Relaxed structures: Pd2Au5Ag

One point defect at a time was put into Pd2Au5Ag: Pd vacancy; Au vacancy (site 2 of 3). The perfect cell has 32 atoms. Its lattice was held, and the atoms relaxed.

Pd2Au5Ag (Pbam), relaxed in r2SCAN:
{"group": "Pbam", "cell": {"a": 5.71, "b": 11.503, "c": 4.087}, "sites": [["Ag", "2b", 0, 0, 0.5], ["Au", "2d", 0, 0.5, 0.5], ["Au", "4g", 0.249, 0.1242, 0], ["Au", "4h", 0.0002, 0.7508, 0.5], ["Pd", "4g", 0.2486, 0.3746, 0]]}

Pd2Au5Ag (Pbam), relaxed in PBEsol:
{"group": "Pbam", "cell": {"a": 5.671, "b": 11.422, "c": 4.016}, "sites": [["Ag", "2b", 0, 0, 0.5], ["Au", "2d", 0, 0.5, 0.5], ["Au", "4g", 0.2494, 0.1243, 0], ["Au", "4h", 0.0002, 0.2493, 0.5], ["Pd", "4g", 0.2492, 0.3747, 0]]}

A neutral Pd vacancy in Pd2Au5Ag (Pbam), 32-atom cell, relaxed in r2SCAN:
31
Lattice="-5.7099 0 -4.087 5.7099 0 -4.087 0 -11.5033 0" pbc="T T T"
Au 0.036 -8.607 -6.161
Au -2.851 -11.499 -6.13
Ag 0.008 -11.49 -6.134
Au -2.841 -8.607 -6.117
Ag -2.886 -5.782 -6.096
Au -0.013 -5.761 -6.145
Au -0.011 -2.87 -6.13
Au 2.841 -2.9 -6.134
Au 1.436 -10.06 -4.087
Pd 4.303 -10.052 -4.087
Au -4.267 -10.027 -4.087
Pd -1.428 -10.05 -4.087
Au -1.434 -7.196 -4.087
Pd 1.429 -7.194 -4.087
Au 4.308 -7.178 -4.087
Au -4.306 -4.351 -4.087
Pd -1.45 -4.321 -4.087
Au 1.418 -4.343 -4.087
Pd 4.276 -4.328 -4.087
Pd -4.277 -1.435 -4.087
Au -1.423 -1.426 -4.087
Pd 1.433 -1.444 -4.087
Au 4.282 -1.43 -4.087
Au -2.841 -8.607 -2.057
Ag -2.886 -5.782 -2.078
Au -2.851 -11.499 -2.044
Ag 0.008 -11.49 -2.04
Au 0.036 -8.607 -2.013
Au -0.013 -5.761 -2.029
Au -0.011 -2.87 -2.044
Au 2.841 -2.9 -2.04

A neutral Pd vacancy in Pd2Au5Ag (Pbam), 32-atom cell, relaxed in PBEsol:
31
Lattice="-5.6712 0 -4.0164 5.6712 0 -4.0164 0 -11.4223 0" pbc="T T T"
Au 0.032 -8.545 -6.054
Au -2.833 -11.416 -6.024
Ag 0.007 -11.41 -6.028
Au -2.827 -8.545 -6.008
Ag -2.862 -5.74 -5.991
Au -0.007 -5.724 -6.041
Au -0.01 -2.854 -6.024
Au 2.823 -2.876 -6.028
Au -4.241 -9.962 -4.016
Pd -1.416 -9.979 -4.016
Au 1.425 -9.987 -4.016
Pd 4.27 -9.981 -4.016
Au -1.422 -7.144 -4.016
Pd 1.421 -7.143 -4.016
Au 4.273 -7.13 -4.016
Au -4.272 -4.315 -4.016
Pd -1.435 -4.291 -4.016
Au 1.411 -4.311 -4.016
Pd 4.247 -4.297 -4.016
Pd -4.251 -1.426 -4.016
Au -1.415 -1.417 -4.016
Pd 1.421 -1.432 -4.016
Au 4.253 -1.421 -4.016
Au -2.833 -11.416 -2.009
Ag 0.007 -11.41 -2.005
Au -2.827 -8.545 -2.025
Au 0.032 -8.545 -1.979
Ag -2.862 -5.74 -2.042
Au -0.007 -5.724 -1.992
Au -0.01 -2.854 -2.008
Au 2.823 -2.876 -2.005

A neutral Au vacancy (site 2 of 3) in Pd2Au5Ag (Pbam), 32-atom cell, relaxed in r2SCAN:
31
Lattice="-5.7099 0 -4.087 5.7099 0 -4.087 0 -11.5033 0" pbc="T T T"
Ag 0.042 -11.46 -6.196
Au -0.014 -8.657 -6.171
Au -2.851 -11.483 -6.091
Au -2.908 -8.663 -6.072
Au -0.008 -5.762 -6.123
Ag 2.845 -5.77 -6.127
Au -2.835 -2.874 -6.137
Au 0.02 -2.849 -6.127
Pd -1.439 -10.06 -4.087
Au 1.409 -10.074 -4.087
Pd 4.246 -10.046 -4.087
Pd -4.317 -7.218 -4.087
Au -1.464 -7.197 -4.087
Pd 1.402 -7.219 -4.087
Au 4.259 -7.2 -4.087
Au -4.273 -4.329 -4.087
Pd -1.417 -4.304 -4.087
Au 1.438 -4.322 -4.087
Pd 4.299 -4.313 -4.087
Pd -4.241 -1.441 -4.087
Au -1.395 -1.398 -4.087
Pd 1.457 -1.416 -4.087
Au 4.319 -1.412 -4.087
Au -2.851 -11.483 -2.083
Au -2.908 -8.663 -2.102
Au -0.008 -5.762 -2.051
Ag 0.042 -11.46 -1.978
Au -0.014 -8.657 -2.003
Ag 2.845 -5.77 -2.047
Au -2.835 -2.874 -2.037
Au 0.02 -2.849 -2.047

A neutral Au vacancy (site 2 of 3) in Pd2Au5Ag (Pbam), 32-atom cell, relaxed in PBEsol:
31
Lattice="-5.6712 0 -4.0164 5.6712 0 -4.0164 0 -11.4223 0" pbc="T T T"
Ag 0.036 -11.383 -6.085
Au -0.001 -8.597 -6.066
Au -2.838 -11.399 -5.983
Au -2.876 -8.6 -5.97
Au -0.006 -5.722 -6.018
Ag 2.829 -5.728 -6.021
Au -2.824 -2.851 -6.031
Au 0.011 -2.832 -6.021
Pd -1.42 -9.99 -4.016
Au 1.406 -10.003 -4.016
Pd 4.223 -9.979 -4.016
Pd -4.277 -7.163 -4.016
Pd 1.401 -7.17 -4.016
Au 4.236 -7.15 -4.016
Au -1.441 -7.148 -4.016
Au -4.247 -4.297 -4.016
Pd -1.413 -4.275 -4.016
Au 1.425 -4.292 -4.016
Pd 4.265 -4.282 -4.016
Pd -4.224 -1.43 -4.016
Au -1.394 -1.391 -4.016
Pd 1.437 -1.404 -4.016
Au 4.277 -1.401 -4.016
Au -2.876 -8.6 -2.063
Au -2.838 -11.399 -2.05
Au -0.001 -8.597 -1.966
Au -0.006 -5.722 -2.015
Ag 2.829 -5.728 -2.012
Au -2.824 -2.851 -2.002
Au 0.011 -2.832 -2.012
Ag 0.036 -11.383 -1.948
